Orthorhombic W2O3Te3 from first principles

W2O3Te3 was modelled from Mo2O3S3 (Cmm2; itself made from WO3 by substitution) by replacing Mo by W, then replacing S by Te.

The geometry is from PBEsol (420 eV cutoff) under symmetry constraints. Values from the machine-learned potential PET-MAD-S 1.6 follow a separate relaxation.

Computing times, on virtual CPUs of a shared Intel Xeon (Granite Rapids) server
Method | k-points | One run
PBEsol | 7×7×7 | 2.7 min on 2 CPUs
r2SCAN | 7×7×7 | 6.4 min on 1 CPU
PET-MAD-S 1.6 | n/a | under 1 s on 1 CPU
One run is the wall time to compute the 8-atom cell from scratch, at fixed geometry with those k-points, plus any analysis of its bands, orbitals and charges, which differs between methods.

A machine-learned potential finds that this structure, once disturbed, distorts and gains at least 48 meV per atom.

Orthorhombic, Cmm2 (No. 35), with a = 6.996 Å, b = 10.358 Å, c = 6.498 Å
O 2b (0, 1/2, 0.643), 4d (0.260, 0, 0.027)
Te 2a (0, 0, 0.476), 4e (0, 0.2349, 0.912)
W 2a (0, 0, 0.100), 2b (0, 1/2, 0.905)

At 0 K, PET-MAD-S 1.6 finds it unstable, with imaginary vibration in a supercell of 64 atoms (down to 45i cm⁻¹).

Property | Method and value
Formation energy (eV/atom) | PBEsol gives −0.782
Volume per atom (Å³) | PBEsol gives 29.43, PET-MAD-S 1.6 gives 32.40
Bulk modulus (GPa) | PET-MAD-S 1.6 gives 17

It has no band gap in PBEsol.